Relaxed structures: Hf3TiO8

In Hf3TiO8, every Ti atom was replaced by Ge, Zr or Nb. Each began in the structure of Hf3TiO8, and the atoms and the lattice relaxed within its symmetry.

Hf3GeO8 (Cmmm), unstable to distortion according to a learned potential, relaxed in PBEsol (VASP):
{"group": "Cmmm", "cell": {"a": 7.061, "b": 9.944, "c": 3.495}, "sites": [["Ge", "2b", 0, 0.5, 0], ["Hf", "2a", 0, 0, 0], ["Hf", "4f", 0.25, 0.25, 0.5], ["O", "4j", 0, 0.1269, 0.5], ["O", "4j", 0, 0.3807, 0.5], ["O", "8p", 0.2427, 0.3773, 0]]}
